Crystal record: YTaMo2W2 (Imm2)

YTaMo2W2 was derived from YTaW4 (F-43m; itself made from ZrMo2 by substitution) by replacing 50% of the W by Mo in an ordered pattern.

How was it computed?
PBEsol: plane-wave DFT (VASP), gave the structure
MACE-MPA-0: machine-learned potential, relaxed for itself
r2SCAN: meta-GGA DFT (VASP), at the PBEsol geometry

Computing times, on virtual CPUs of a shared server
Method | k-points | One run
PBEsol (VASP) | 9×9×9 | 2.9 min on 2 CPUs
r2SCAN (VASP) | 9×9×9 | 3.4 min on 8 CPUs
MACE-MPA-0 | n/a | under 1 s on 1 CPU
One run is the wall time to compute the 6-atom cell from scratch, at fixed geometry with those k-points, plus any analysis of its bands, orbitals and charges, which differs between methods.

The density of states is a broadened average over interpolated bands, and can be 20% or more from the value at the Fermi level itself.

Where are the atoms?
The crystal is orthorhombic (Imm2). Its primitive cell in POSCAR format:
YTaMo2W2
1.0
0 -3.7636 -3.7636
-3.7793 -3.7803 0.0167
-3.7793 0.0167 -3.7803
Y Ta Mo W
1 1 2 2
Direct
0.5003 0.4997 0.4997
0.75 0.75 0.75
0.6249 0.1249 0.1249
0.1252 0.1249 0.1249
0.1248 0.6258 0.1246
0.1248 0.1246 0.6258

What is known of its stability?
At 0 K, MACE-MPA-0 finds no imaginary vibration in a supercell of 48 atoms. In PBEsol it is unstable against its elements.

What does the calculation predict?
Method | Formation energy (eV/atom) | Volume per atom (Å³) | Bulk modulus (GPa) | Density of states within 0.4 eV of E_F (states/eV per atom)
PBEsol | 0.101 | 18.00 | n/a | 0.54
MACE-MPA-0 | 0.098 | 18.47 | 193 | n/a
r2SCAN | n/a | n/a | n/a | 0.48

It has no band gap in PBEsol.